Relaxed structures: Ge2Si

In Ge2Si, every Si atom was replaced by C or Sn. Each began in the structure of Ge2Si, and the atoms and the lattice relaxed within its symmetry.

Ge2Si (P-3m1), relaxed in PBEsol (GPAW):
{"group": "P-3m1", "cell": {"a": 3.96, "c": 9.689}, "sites": [["Ge", "2d", "1/3", "2/3", 0.2026], ["Ge", "2d", "1/3", "2/3", 0.4565], ["Si", "2c", 0, 0, 0.1212]]}

Ge2C (P-3m1), relaxed in PBEsol (GPAW):
{"group": "P-3m1", "cell": {"a": 3.395, "c": 9.151}, "sites": [["C", "2c", 0, 0, 0.0844], ["Ge", "2d", "1/3", "2/3", 0.1611], ["Ge", "2d", "1/3", "2/3", 0.4286]]}

Ge2Sn (P-3m1), relaxed in PBEsol (GPAW):
{"group": "P-3m1", "cell": {"a": 4.223, "c": 10.364}, "sites": [["Ge", "2d", "1/3", "2/3", 0.2262], ["Ge", "2d", "1/3", "2/3", 0.464], ["Sn", "2c", 0, 0, 0.136]]}
